Relaxed structures from a DFT study of Ti on Zr's site in ZrSiO4 (I41/amd)

They can include metastable forms and reference structures, such as a clean host or a free molecule. Learned potentials proposed many of the starting structures, and made any amorphous part.

A periodic cell (O168Si42TiZr41, charge -1, atomic moments summing to 0.9 μB), relaxed in r2SCAN:
252
Lattice="-13.2452 0 5.988 -6.6226 -13.2452 0 3.3113 3.3113 14.9701" pbc="T T T"
O -4.533 -8.276 0.333
Si -3.307 -4.963 0.749
O -6.623 -12.806 1.186
O -6.623 -10.364 1.163
O -9.936 -12.814 1.82
O -3.301 -6.177 1.825
O -3.309 -3.742 1.821
Si -6.624 -11.562 2.239
Si -6.622 -4.991 2.24
Zr -3.312 -1.655 2.245
O -7.847 -8.276 2.667
O -5.4 -8.276 2.667
O -5.402 -1.658 2.673
O -1.221 -1.653 2.673
O -12.029 -11.596 3.319
O -7.842 -11.585 3.322
O -7.84 -4.97 3.322
O -5.403 -4.97 3.322
Zr -9.931 -11.584 3.738
Si -6.624 -8.277 3.72
Zr -9.929 -4.972 3.739
Zr -3.314 -4.972 3.74
Si -6.623 -1.659 3.743
O -9.931 -9.501 4.169
O -9.932 -7.056 4.17
O -3.317 -7.055 4.169
O -9.934 -2.877 4.169
O -3.311 -2.876 4.169
O -3.311 -0.436 4.169
O -13.24 -9.497 4.811
O -6.624 -9.494 4.809
O -13.24 -7.055 4.811
O -6.624 -7.062 4.811
O -6.622 -2.876 4.818
O -6.622 -0.438 4.815
O -0.001 -0.435 4.818
Zr -13.247 -11.587 5.237
Zr -6.624 -11.582 5.228
Si -9.938 -8.279 5.235
Zr -13.245 -4.962 5.239
Zr -6.622 -4.974 5.23
Si -9.933 -1.656 5.24
Si -3.311 -1.656 5.24
O -17.767 -11.598 5.66
O -15.332 -11.591 5.665
O -11.154 -11.592 5.664
O -8.714 -11.591 5.667
O -11.152 -4.965 5.665
O -8.712 -4.967 5.668
O -4.53 -4.966 5.668
O -2.09 -4.967 5.667
O -15.337 -8.278 6.299
O -11.157 -8.279 6.311
O -8.719 -8.279 6.313
O -4.532 -8.279 6.313
O -11.152 -1.656 6.313
O -8.713 -1.658 6.312
O -4.53 -1.657 6.314
O -2.092 -1.656 6.314
Si -16.553 -11.593 6.736
Si -9.935 -11.592 6.737
Zr -13.26 -8.275 6.733
Zr -6.627 -8.278 6.72
Si -9.933 -4.967 6.738
Si -3.31 -4.968 6.739
Zr -6.623 -1.656 6.736
Zr -13.246 -1.638 6.735
O -13.246 -10.37 7.161
O -6.625 -10.37 7.159
O -13.245 -6.181 7.161
O -6.621 -6.188 7.161
O -13.243 -3.74 7.161
O -6.62 -3.749 7.162
O -6.622 0.435 7.162
O 0 0.438 7.162
O -16.547 -10.379 7.812
O -9.936 -10.373 7.81
O -9.935 -6.187 7.81
O -3.31 -6.186 7.812
O -9.932 -3.748 7.811
O -3.309 -3.748 7.812
O -9.932 0.431 7.808
O -3.312 0.434 7.81
Si -13.247 -11.59 8.233
Si -6.624 -11.588 8.233
Zr -16.602 -8.278 8.204
Zr -9.942 -8.28 8.228
Zr -3.315 -8.277 8.233
Si -13.245 -4.96 8.232
Si -6.62 -4.969 8.235
Zr -9.936 -1.654 8.233
Zr -3.311 -1.658 8.239
O -14.476 -8.278 8.65
O -12.033 -8.278 8.658
O -7.847 -8.279 8.655
O -5.408 -8.279 8.655
O -12.024 -1.654 8.662
O -7.843 -1.657 8.659
O -5.403 -1.656 8.658
O -1.219 -1.655 8.658
O -18.65 -11.585 9.309
O -14.464 -11.594 9.309
O -12.026 -11.59 9.305
O -14.462 -4.961 9.309
O -12.024 -4.965 9.306
O -7.84 -4.969 9.306
O -5.401 -4.969 9.308
O -1.222 1.656 9.305
O 1.218 1.658 9.306
Zr -16.562 -11.583 9.726
Si -13.261 -8.278 9.724
Si -6.627 -8.279 9.727
Zr -9.933 -4.969 9.732
Zr -3.307 -4.968 9.748
Si -13.245 -1.652 9.731
Si -6.623 -1.656 9.73
Si 0.001 -1.654 9.73
Zr -3.314 1.652 9.734
O -16.563 -9.501 10.157
O -9.938 -9.502 10.154
O -9.937 -7.062 10.154
O -3.313 -7.06 10.154
O -9.933 -2.875 10.156
O -3.311 -2.875 10.155
O -9.933 -0.436 10.156
O -3.312 -0.438 10.158
O -13.252 -9.497 10.8
O -6.626 -9.499 10.8
O -13.252 -7.059 10.801
O -6.626 -7.059 10.799
O -13.244 -2.873 10.804
O -6.624 -2.876 10.8
O -6.622 -0.437 10.803
O 0 -0.435 10.802
Si -16.561 -8.278 11.223
Si -9.937 -8.282 11.227
Si -3.313 -8.276 11.233
Zr -13.244 -4.967 11.227
Zr -6.614 -4.968 11.238
Si -9.933 -1.655 11.228
Si -3.311 -1.659 11.234
Zr -6.624 1.656 11.227
Zr -0.001 1.656 11.23
O -8.714 -4.969 11.65
O -17.778 -11.591 11.655
O -15.339 -11.589 11.653
O -11.153 -4.969 11.653
O -4.525 -4.966 11.656
O -2.092 -4.967 11.656
O -4.532 1.648 11.654
O -2.095 1.648 11.653
O 2.091 1.664 11.654
O -15.34 -8.278 12.298
O -11.157 -8.282 12.298
O -8.717 -8.282 12.298
O -4.536 -8.273 12.297
O -11.153 -1.655 12.3
O -8.714 -1.656 12.3
O -4.534 -1.662 12.298
O -2.088 -1.66 12.298
Zr -13.25 -8.279 12.721
Zr -6.62 -8.275 12.727
Si -9.931 -4.97 12.726
Si -3.308 -4.966 12.745
Zr -13.245 -1.654 12.724
Zr -6.617 -1.661 12.729
Zr -0.003 -1.66 12.729
Si -3.313 1.64 12.73
Si -9.935 1.656 12.726
O -13.246 -10.37 13.149
O -6.628 -10.371 13.147
O -13.244 -6.186 13.149
O -6.619 -6.186 13.144
O -6.619 -3.749 13.145
O -6.628 0.438 13.147
O 0.003 0.437 13.147
O -13.243 -3.747 13.15
O -16.558 -10.37 13.799
O -9.937 -10.378 13.795
O -9.934 -6.191 13.795
O -3.31 -6.188 13.799
O -9.933 -3.748 13.795
O -3.309 -3.743 13.8
O -9.935 0.436 13.798
O -3.312 0.424 13.803
Zr -9.934 -8.284 14.221
Zr -3.313 -8.231 14.25
Si -13.24 -4.967 14.224
Si -6.598 -4.967 14.227
Zr -9.932 -1.658 14.223
Si -6.625 1.655 14.221
Si -0.001 1.656 14.221
Zr -3.31 -1.7 14.251
O -14.467 -8.279 14.644
O -12.028 -8.281 14.644
O -7.848 -8.281 14.646
O -5.414 -8.287 14.642
O -12.025 -1.653 14.645
O -7.847 -1.654 14.647
O -5.412 -1.646 14.643
O -1.209 -1.646 14.643
O -14.461 -4.967 15.295
O -12.021 -4.968 15.296
O -7.841 -4.967 15.281
O -5.4 -4.966 15.303
O -7.845 1.656 15.293
O -5.406 1.655 15.294
O -1.22 1.655 15.293
O 1.219 1.657 15.293
Si -13.247 -8.279 15.717
Si -6.628 -8.282 15.718
Zr -9.918 -4.969 15.722
Ti -3.311 -4.962 15.716
Si -6.626 -1.651 15.719
Zr -3.311 1.639 15.717
Zr -9.934 1.659 15.723
O -16.558 -9.496 16.145
O -9.937 -9.505 16.141
O -9.935 -7.065 16.141
O -9.933 -2.872 16.142
O -3.31 -2.877 16.134
O -9.935 -0.432 16.145
O -3.31 -0.438 16.156
O -13.248 -9.498 16.79
O -13.244 -7.059 16.788
O -6.634 -7.068 16.794
O -13.243 -2.874 16.788
O -6.631 -2.865 16.795
O -6.625 -0.43 16.79
Si -9.936 -8.285 17.214
Zr -13.244 -4.967 17.226
Zr -6.579 -4.967 17.187
Si -9.934 -1.653 17.216
Zr -6.623 1.655 17.217
O -11.146 -4.967 17.638
O -8.704 -4.967 17.634
O -8.716 1.664 17.643
O -4.532 1.653 17.642
O -15.335 -8.273 18.286
O -11.155 -8.281 18.286
O -11.154 -1.653 18.287
O -8.715 -1.649 18.29
Zr -13.25 -8.273 18.716
Si -9.922 -4.965 18.707
Si -9.935 1.671 18.719
O -13.247 -6.186 19.133
O -13.246 -3.748 19.133
O -6.619 2.873 19.136
O -9.935 0.445 19.785
O -9.934 2.888 19.792
Si -13.268 -4.966 20.215
O -12.02 -1.653 20.636

A periodic cell (O64Si16TiZr15, charge +2), relaxed in HSE06:
96
Lattice="6.6226 -6.6226 5.988 6.6226 6.6226 5.988 -6.6226 -6.6226 5.988" pbc="T T T"
O -1.197 -1.675 2.661
O 1.227 -1.653 2.689
Si -0.001 -1.666 3.754
Zr 3.313 1.646 3.759
O 3.345 -2.86 4.173
O 3.326 -0.436 4.186
O -0.03 -2.866 4.854
O -0.037 -0.467 4.851
Zr -0.006 -4.981 5.23
Si 3.343 -1.654 5.248
O 2.087 -4.919 5.648
O 4.527 -4.95 5.656
O -4.542 -4.928 5.678
O -2.105 -4.944 5.665
O 2.105 1.65 5.667
O 4.545 1.625 5.661
O 2.136 -1.665 6.34
O 4.613 -1.623 6.31
Si 3.306 -4.94 6.725
Zr 0.045 -1.673 6.728
Si 3.326 1.644 6.741
Si -3.319 -4.938 6.751
Zr 6.654 4.977 6.771
Ti 6.394 -1.747 6.935
O 0.035 -6.194 7.144
O 6.551 0.342 7.132
O 6.63 2.817 7.148
O 6.625 -6.129 7.155
O -0.033 -3.75 7.18
O 6.606 -3.646 7.21
O -3.301 -6.164 7.828
O 3.3 -6.162 7.785
O -3.342 -3.727 7.844
O 3.333 -3.717 7.807
O 3.313 0.422 7.819
O 3.347 2.861 7.814
Zr 3.346 -8.273 8.179
Si 0.012 -4.988 8.237
Si 6.628 -4.928 8.248
Si 6.602 1.575 8.217
Zr -3.291 -8.265 8.254
Zr 3.281 -1.639 8.283
O 7.846 -1.665 8.54
O 1.248 -8.433 8.598
O -1.183 -1.662 8.637
O 5.445 -1.682 8.638
O -1.172 -8.186 8.733
O 1.227 -1.669 8.656
O 1.229 -4.95 9.315
O 7.843 -4.968 9.321
O 5.412 -4.94 9.318
O 5.397 1.624 9.313
O 7.821 1.621 9.296
O -1.178 -5.057 9.353
Si 0.077 -8.478 9.69
Zr 3.326 -4.926 9.711
Si 0.019 -1.66 9.738
Si 6.698 -1.668 9.711
Zr 3.303 1.665 9.737
Zr 9.921 1.675 9.732
O 3.214 -9.467 10.138
O 3.329 -7.02 10.05
O 9.981 -2.867 10.182
O 3.332 -2.844 10.166
O 3.323 -0.432 10.168
O 9.957 -0.438 10.178
O -0.118 -9.576 10.818
O 0.582 -7.246 10.847
O 0.013 -2.875 10.82
O 6.679 -2.875 10.788
O 0.017 -0.46 10.819
O 6.666 -0.453 10.776
Si 3.158 -8.196 11.104
Zr -0.017 -11.625 11.214
Zr 6.621 -4.975 11.235
Zr 0.023 -4.899 11.242
Si 9.972 -1.65 11.256
Si 3.334 -1.639 11.259
O 1.515 -7.887 11.745
O 2.099 -4.959 11.656
O 4.525 -4.983 11.652
O 8.745 -1.652 12.302
O 2.114 -1.647 12.331
O 4.554 -1.645 12.332
O 11.19 -1.649 12.317
O 4.111 -8.257 12.371
Si 3.315 -4.969 12.739
Zr 6.649 -1.664 12.701
O 6.627 -6.218 13.14
O 6.589 -3.77 13.141
O 3.263 -6.185 13.823
O 3.33 -3.745 13.815
Si 6.612 -4.997 14.214
Zr 3.373 -8.263 14.357
O 5.394 -5.021 15.285
O 7.829 -4.975 15.293

A periodic cell (O64Si16TiZr15), relaxed in HSE06:
96
Lattice="6.6226 -6.6226 5.988 6.6226 6.6226 5.988 -6.6226 -6.6226 5.988" pbc="T T T"
O -1.214 -1.656 2.662
O 1.215 -1.656 2.662
Si 0 -1.656 3.742
Zr 3.311 1.654 3.741
O 3.334 -2.873 4.168
O 3.334 -0.44 4.17
O 0 -2.872 4.821
O 0 -0.441 4.821
Zr 0 -4.975 5.232
Si 3.372 -1.657 5.248
O -4.525 -4.968 5.661
O -2.094 -4.968 5.658
O 2.094 -4.969 5.657
O 4.527 -4.969 5.66
O 2.095 1.655 5.658
O 4.526 1.655 5.661
O 2.145 -1.656 6.322
O 4.613 -1.656 6.312
Si -3.309 -4.969 6.736
Si 3.31 -4.97 6.735
Zr 0.001 -1.658 6.733
Ti 6.624 -1.655 6.735
Si 3.311 1.656 6.737
Zr 6.622 4.966 6.737
O 0 -6.184 7.15
O 6.623 -6.135 7.15
O 0 -3.751 7.157
O 6.623 -3.667 7.158
O 6.623 0.352 7.159
O 6.623 2.823 7.15
O -3.31 -6.185 7.814
O 3.312 -6.185 7.813
O -3.31 -3.753 7.811
O 3.312 -3.753 7.81
O 3.311 0.439 7.811
O 3.311 2.873 7.814
Zr -3.303 -8.278 8.242
Zr 3.304 -8.278 8.239
Si 0 -4.969 8.232
Si 6.623 -4.907 8.223
Zr 3.331 -1.658 8.228
Si 6.622 1.594 8.222
O -1.216 -1.655 8.648
O 1.216 -1.656 8.649
O 5.423 -1.656 8.609
O 7.82 -1.656 8.606
O -1.21 -8.278 8.669
O 1.211 -8.278 8.669
O -1.214 -4.979 9.312
O 1.214 -4.979 9.312
O 5.407 -4.945 9.303
O 7.839 -4.946 9.303
O 5.408 1.632 9.302
O 7.838 1.632 9.302
Zr 3.311 -4.968 9.729
Si 0 -1.657 9.73
Si 6.623 -1.657 9.702
Zr 3.313 1.655 9.73
Zr 9.933 1.655 9.73
Si 0.001 -8.28 9.759
O 3.32 -2.87 10.15
O 9.924 -2.871 10.149
O 3.32 -0.442 10.149
O 9.924 -0.442 10.148
O 3.29 -9.494 10.157
O 3.29 -7.063 10.157
O 0 -2.873 10.811
O 6.624 -2.867 10.791
O 0 -0.44 10.811
O 6.623 -0.446 10.791
O 0 -9.48 10.851
O 0.001 -7.083 10.856
Zr 0.001 -11.571 11.233
Si 3.252 -8.279 11.237
Zr 0 -4.987 11.233
Zr 6.624 -4.961 11.218
Si 3.313 -1.656 11.229
Si 9.933 -1.656 11.229
O 2.096 -4.968 11.648
O 4.529 -4.966 11.645
O 2.01 -8.28 12.301
O 4.479 -8.28 12.31
O 2.094 -1.657 12.304
O 4.528 -1.657 12.309
O 8.718 -1.656 12.309
O 11.152 -1.656 12.303
Si 3.313 -4.967 12.723
Zr 6.623 -1.655 12.724
O 6.623 -6.185 13.144
O 6.623 -3.751 13.138
O 3.312 -6.183 13.798
O 3.313 -3.751 13.802
Zr 3.292 -8.28 14.216
Si 6.623 -4.966 14.218
O 5.409 -4.959 15.298
O 7.837 -4.959 15.298

A periodic cell (O64Si16TiZr15, charge -1, net moment 1 μB), relaxed in HSE06:
96
Lattice="6.6226 -6.6226 5.988 6.6226 6.6226 5.988 -6.6226 -6.6226 5.988" pbc="T T T"
O -1.216 -1.658 2.665
O 1.217 -1.657 2.666
Si 0 -1.657 3.742
Zr 3.314 1.656 3.743
O 3.31 -2.871 4.161
O 3.31 -0.443 4.16
O 0 -2.873 4.819
O 0 -0.441 4.818
Zr 0 -4.975 5.23
Si 3.327 -1.656 5.248
O -4.517 -4.977 5.657
O -2.089 -4.968 5.662
O 2.091 -4.968 5.662
O 4.517 -4.977 5.656
O 2.089 1.655 5.661
O 4.518 1.664 5.657
O 2.091 -1.657 6.31
O 4.523 -1.656 6.324
Si -3.307 -4.972 6.736
Si 3.308 -4.971 6.736
Zr 0 -1.653 6.749
Ti 6.623 -1.657 6.735
Si 3.307 1.658 6.735
Zr 6.624 4.966 6.726
O 6.623 -3.757 7.148
O 6.623 0.445 7.148
O 0.001 -6.184 7.156
O 6.623 -6.187 7.161
O 0.001 -3.755 7.158
O 6.623 2.873 7.162
O -3.311 -6.189 7.811
O 3.311 -6.189 7.81
O -3.302 -3.762 7.816
O 3.302 -3.762 7.816
O 3.302 0.449 7.815
O 3.311 2.876 7.809
Zr -3.306 -8.281 8.236
Zr 3.306 -8.28 8.241
Si 0.001 -4.97 8.237
Si 6.623 -4.953 8.225
Zr 3.354 -1.656 8.208
Si 6.623 1.64 8.226
O -1.214 -8.278 8.656
O 1.214 -8.278 8.655
O -1.22 -1.658 8.653
O 1.221 -1.658 8.653
O 5.401 -1.656 8.657
O 7.845 -1.657 8.657
O -1.219 -4.975 9.307
O 1.22 -4.974 9.307
O 5.408 -4.969 9.311
O 7.838 -4.969 9.312
O 5.406 1.656 9.311
O 7.839 1.657 9.311
Si 0.001 -8.279 9.748
Zr 3.312 -4.966 9.732
Si 0 -1.657 9.729
Si 6.623 -1.657 9.712
Zr 3.308 1.653 9.73
Zr 9.937 1.653 9.728
O 3.313 -9.495 10.149
O 3.313 -7.064 10.148
O 3.318 -2.874 10.152
O 9.927 -2.875 10.152
O 3.318 -0.438 10.152
O 9.927 -0.438 10.153
O 0 -9.501 10.802
O 0 -7.057 10.803
O 0 -2.876 10.807
O 6.624 -2.871 10.804
O 0 -0.438 10.807
O 6.623 -0.443 10.805
Zr 0.001 -11.548 11.25
Si 3.297 -8.279 11.235
Zr 0 -5.01 11.249
Zr 6.62 -4.963 11.223
Si 3.315 -1.656 11.224
Si 9.931 -1.657 11.224
O 2.105 -4.958 11.645
O 4.533 -4.967 11.65
O 2.101 -8.279 12.311
O 4.532 -8.28 12.297
O 2.098 -1.656 12.3
O 4.53 -1.656 12.303
O 8.717 -1.656 12.304
O 11.147 -1.657 12.301
Si 3.316 -4.964 12.724
Zr 6.622 -1.658 12.724
O 6.623 -6.181 13.147
O 6.624 -3.75 13.145
O 3.32 -6.174 13.803
O 3.311 -3.746 13.798
Zr 3.269 -8.277 14.195
Si 6.623 -4.965 14.225
O 5.404 -4.961 15.296
O 7.841 -4.961 15.295

A periodic cell (O64Si16TiZr15, charge -2, net moment 2 μB), relaxed in HSE06:
96
Lattice="6.6226 -6.6226 5.988 6.6226 6.6226 5.988 -6.6226 -6.6226 5.988" pbc="T T T"
O -1.225 -1.664 2.687
O 1.225 -1.665 2.687
Si 0 -1.666 3.748
Zr 3.319 1.659 3.748
O 3.316 -2.873 4.173
O 3.319 -0.442 4.166
O 0 -2.888 4.813
O 0 -0.446 4.82
Zr -0.001 -4.973 5.241
Si 3.315 -1.654 5.26
O -4.517 -4.98 5.659
O -2.092 -4.967 5.672
O 2.092 -4.967 5.672
O 4.517 -4.98 5.659
O 2.09 1.65 5.676
O 4.512 1.668 5.656
O 2.061 -1.657 6.296
O 4.483 -1.643 6.357
Si -3.312 -4.97 6.743
Si 3.312 -4.97 6.742
Zr 0 -1.662 6.748
Si 3.312 1.656 6.742
Zr 6.623 4.948 6.73
Ti 6.623 -1.755 6.873
O 6.622 -3.862 7.142
O 0 -3.756 7.147
O 6.623 0.484 7.112
O 6.623 -6.26 7.197
O 0 -6.181 7.179
O 6.623 2.907 7.2
O -3.311 -6.19 7.813
O 3.31 -6.189 7.813
O -3.32 -3.762 7.821
O 3.32 -3.762 7.821
O 3.303 0.452 7.827
O 3.316 2.874 7.815
Zr -3.309 -8.282 8.245
Zr 3.309 -8.282 8.246
Si 0 -4.954 8.245
Si 6.623 -5.021 8.242
Zr 3.353 -1.655 8.216
Si 6.623 1.642 8.219
O -1.218 -8.305 8.633
O 1.218 -8.304 8.633
O -1.217 -1.658 8.657
O 1.218 -1.658 8.656
O 5.357 -1.657 8.773
O 7.889 -1.657 8.774
O 5.408 -4.993 9.328
O 7.837 -4.993 9.328
O -1.237 -4.911 9.287
O 1.237 -4.912 9.287
O 5.41 1.639 9.317
O 7.835 1.639 9.317
Si 0 -8.27 9.735
Zr 3.303 -4.964 9.738
Si 0 -1.654 9.736
Zr 3.311 1.652 9.737
Zr 9.935 1.652 9.735
Si 6.623 -1.664 9.761
O 3.307 -9.495 10.161
O 3.304 -7.065 10.154
O 3.302 -2.882 10.167
O 9.944 -2.881 10.167
O 3.292 -0.429 10.17
O 9.953 -0.43 10.17
O 0 -6.929 10.593
O 0 -9.516 10.746
O 0 -2.869 10.816
O 6.623 -2.885 10.843
O 0 -0.432 10.808
O 6.623 -0.446 10.848
Si 3.308 -8.277 11.248
Zr 6.623 -4.978 11.238
Si 3.308 -1.657 11.227
Si 9.938 -1.657 11.228
Zr 0.001 -11.538 11.257
Zr 0.001 -5.021 11.251
O 2.111 -4.955 11.644
O 4.533 -4.972 11.664
O 2.14 -8.266 12.344
O 4.562 -8.279 12.284
O 2.102 -1.661 12.313
O 4.526 -1.657 12.302
O 8.72 -1.657 12.302
O 11.143 -1.661 12.314
Si 3.311 -4.967 12.731
Zr 6.622 -1.662 12.743
O 6.623 -6.184 13.154
O 6.623 -3.762 13.156
O 3.32 -6.172 13.815
O 3.307 -3.749 13.803
Zr 3.27 -8.278 14.203
Si 6.623 -4.972 14.236
O 5.397 -4.974 15.295
O 7.849 -4.974 15.294

A periodic cell (O64Si16TiZr15, charge +1, net moment 1 μB), relaxed in HSE06:
96
Lattice="6.6226 -6.6226 5.988 6.6226 6.6226 5.988 -6.6226 -6.6226 5.988" pbc="T T T"
O -1.214 -1.654 2.66
O 1.215 -1.654 2.66
Si 0 -1.651 3.74
Zr 3.306 1.646 3.737
O 3.346 -2.876 4.168
O 3.346 -0.441 4.17
O 0 -2.871 4.817
O 0 -0.438 4.822
Si 3.384 -1.66 5.246
Zr 0 -4.973 5.258
O 2.112 1.656 5.649
O -4.535 -4.972 5.658
O -2.098 -4.971 5.656
O 2.099 -4.971 5.656
O 4.536 -4.972 5.659
O 4.568 1.622 5.694
O 2.161 -1.658 6.323
O 4.636 -1.668 6.307
Si -3.315 -4.973 6.734
Si 3.315 -4.973 6.734
Ti 6.623 -1.84 6.726
Zr 0.001 -1.646 6.72
Si 3.318 1.651 6.739
Zr 6.623 4.992 6.73
O 0 -6.179 7.146
O 6.623 -6.14 7.14
O 0 -3.746 7.144
O 6.623 2.849 7.126
O 6.623 -3.695 7.16
O 6.623 0.367 7.255
O -3.312 -6.185 7.816
O 3.313 -6.185 7.816
O -3.324 -3.756 7.81
O 3.324 -3.756 7.81
O 3.317 0.436 7.816
O 3.308 2.869 7.813
Zr -3.3 -8.283 8.24
Zr 3.301 -8.283 8.24
Si 0 -4.961 8.217
Si 6.623 -4.944 8.235
Zr 3.324 -1.662 8.227
Si 6.623 1.744 8.283
O 5.434 -1.667 8.584
O 7.811 -1.666 8.583
O -1.215 -1.649 8.632
O 1.216 -1.649 8.633
O -1.207 -8.274 8.676
O 1.208 -8.273 8.676
O -1.212 -4.959 9.3
O 1.213 -4.959 9.3
O 5.407 -4.954 9.303
O 7.839 -4.954 9.303
O 5.393 1.672 9.299
O 7.853 1.672 9.298
Zr 3.318 -4.976 9.725
Si 6.623 -1.651 9.698
Si 0 -1.645 9.71
Zr 3.29 1.655 9.731
Zr 9.956 1.654 9.731
Si 0 -8.252 9.77
O 3.328 -0.447 10.145
O 9.918 -0.447 10.144
O 3.278 -9.499 10.155
O 3.278 -7.064 10.158
O 3.312 -2.879 10.15
O 9.934 -2.88 10.15
O 0 -2.859 10.79
O 6.623 -2.862 10.784
O 0 -0.434 10.797
O 6.623 -0.43 10.772
O 0 -9.47 10.869
O 0 -7.054 10.866
Zr 0 -11.596 11.207
Si 3.24 -8.283 11.234
Zr 6.623 -4.955 11.223
Zr 0.001 -4.944 11.162
Si 3.315 -1.66 11.228
Si 9.931 -1.66 11.228
O 4.512 -4.966 11.637
O 2.056 -5 11.681
O 1.987 -8.291 12.295
O 4.462 -8.281 12.311
O 2.092 -1.654 12.298
O 4.531 -1.658 12.309
O 8.715 -1.657 12.309
O 11.154 -1.654 12.298
Si 3.306 -4.972 12.726
Zr 6.623 -1.657 12.726
O 6.623 -6.177 13.134
O 6.623 -3.748 13.131
O 3.306 -6.187 13.803
O 3.315 -3.753 13.801
Zr 3.299 -8.284 14.215
Si 6.623 -4.961 14.209
O 5.414 -4.956 15.295
O 7.832 -4.956 15.295

A periodic cell (O64Si16TiZr15, charge +2), relaxed in DD-RSH-CAM:
96
Lattice="6.6226 -6.6226 5.988 6.6226 6.6226 5.988 -6.6226 -6.6226 5.988" pbc="T T T"
O -1.194 -1.67 2.667
O 1.217 -1.649 2.691
Si -0.003 -1.664 3.756
Zr 3.315 1.641 3.757
O 3.349 -2.853 4.175
O 3.345 -0.446 4.189
O -0.02 -2.855 4.857
O -0.027 -0.473 4.855
Zr -0.004 -4.978 5.233
Si 3.368 -1.656 5.248
O 2.101 -4.922 5.649
O -4.534 -4.924 5.68
O -2.113 -4.938 5.668
O 4.524 -4.946 5.653
O 2.118 1.643 5.666
O 4.544 1.628 5.663
O 2.167 -1.662 6.341
O 4.625 -1.632 6.315
Si 3.313 -4.937 6.724
Zr 0.098 -1.673 6.727
Si 3.331 1.639 6.741
Si -3.318 -4.938 6.754
Zr 6.653 4.982 6.774
Ti 6.385 -1.74 6.98
O 0.033 -6.183 7.148
O 6.553 0.349 7.139
O 6.626 -6.109 7.152
O -0.016 -3.756 7.18
O 6.602 -3.63 7.221
O 6.632 2.813 7.152
O -3.302 -6.161 7.825
O 3.311 -6.15 7.784
O 3.337 -3.723 7.809
O 3.324 0.425 7.818
O 3.346 2.85 7.812
O -3.337 -3.743 7.856
Zr 3.34 -8.274 8.177
Si 0.016 -4.986 8.239
Si 6.628 -4.918 8.247
Si 6.603 1.58 8.22
Zr -3.293 -8.264 8.251
Zr 3.283 -1.637 8.295
O 1.238 -8.423 8.58
O -1.169 -1.665 8.625
O 7.834 -1.658 8.554
O -1.168 -8.196 8.713
O 1.228 -1.667 8.662
O 5.455 -1.669 8.655
O 7.834 -4.96 9.321
O 1.224 -4.949 9.318
O 5.421 -4.939 9.319
O 5.405 1.629 9.314
O 7.814 1.622 9.299
O -1.166 -5.046 9.355
Si 0.074 -8.488 9.671
Zr 3.326 -4.932 9.713
Si 0.017 -1.66 9.736
Si 6.701 -1.661 9.729
Zr 3.306 1.666 9.738
Zr 9.926 1.674 9.727
O 3.294 -7.025 10.043
O 3.186 -9.459 10.123
O 9.984 -2.86 10.188
O 3.328 -2.839 10.168
O 3.321 -0.44 10.171
O 9.965 -0.448 10.183
O -0.103 -9.602 10.766
O 0.549 -7.263 10.822
O 0.013 -2.863 10.819
O 6.681 -2.865 10.794
O 0.011 -0.467 10.816
O 6.671 -0.455 10.787
Si 3.095 -8.197 11.09
Zr -0.014 -11.622 11.202
Zr 6.625 -4.974 11.237
Zr 0.027 -4.881 11.246
Si 9.975 -1.651 11.26
Si 3.332 -1.641 11.259
O 1.465 -7.892 11.718
O 2.103 -4.971 11.661
O 4.518 -4.989 11.655
O 8.754 -1.65 12.303
O 11.185 -1.651 12.321
O 2.118 -1.647 12.328
O 4.545 -1.648 12.329
O 4.005 -8.261 12.373
Si 3.315 -4.972 12.741
Zr 6.648 -1.662 12.706
O 6.635 -6.218 13.138
O 6.595 -3.786 13.138
O 3.266 -6.175 13.832
O 3.329 -3.749 13.81
Si 6.617 -5.005 14.211
Zr 3.379 -8.265 14.363
O 5.404 -5.037 15.277
O 7.828 -4.999 15.286
